Computed properties of Ge3Sn3P5N3 (P-6)

Ge3Sn3P5N3 was built from Ge3Si3N8 (P-6; itself made from Si3N4 by substitution) by replacing Si by Sn, then replacing 62.5% of the N by P in an ordered pattern.

PBE: plane-wave DFT (VASP), gave the structure
PET-MAD-S 1.6: machine-learned potential, relaxed for itself

Computing times, on virtual CPUs of a shared server
Method | k-points | One run
PBE (VASP) | 4×4×9 | 4.6 min on 2 CPUs
PET-MAD-S 1.6 | n/a | under 1 s on 1 CPU
One run is the wall time to compute the 14-atom cell from scratch, at fixed geometry with those k-points, plus any analysis of its bands, orbitals and charges, which differs between methods.

An atom moved by 0.9 Å as the cell relaxed, so its bonds may not be those that it was built with. A machine-learned potential finds that this structure, once disturbed, distorts and gains at least 122 meV per atom. The density of states is a broadened average over interpolated bands, and can be 20% or more from the value at the Fermi level itself. The formation energy's elemental references include orthorhombic P.

data_Ge3Sn3P5N3
_symmetry_space_group_name_H-M 'P-6'
_symmetry_Int_Tables_number 174
_cell_length_a 9.872
_cell_length_b 9.872
_cell_length_c 3.495
_cell_angle_alpha 90
_cell_angle_beta 90
_cell_angle_gamma 120
loop_
_atom_site_label
_atom_site_fract_x
_atom_site_fract_y
_atom_site_fract_z
P1 0.6667 0.3333 0.5
P2 0.3333 0.6667 0
N1 0.0271 0.3667 0.5
P3 0.1924 0.1949 0
Sn1 0.3734 0.204 0.5
Ge1 0.1356 0.4032 0

Property | Method and value
Formation energy (eV/atom) | PBE gives 0.399, PET-MAD-S 1.6 gives 0.356
Volume per atom (Å³) | PBE gives 21.07, PET-MAD-S 1.6 gives 20.33
Bulk modulus (GPa) | PET-MAD-S 1.6 gives 47
Density of states within 0.4 eV of E_F (states/eV per atom) | PBE gives 0.22

It has no band gap in PBE.

At 0 K, PET-MAD-S 1.6 finds it unstable, with imaginary vibration at the zone centre (down to 94i cm⁻¹). In PBE it is unstable against its elements.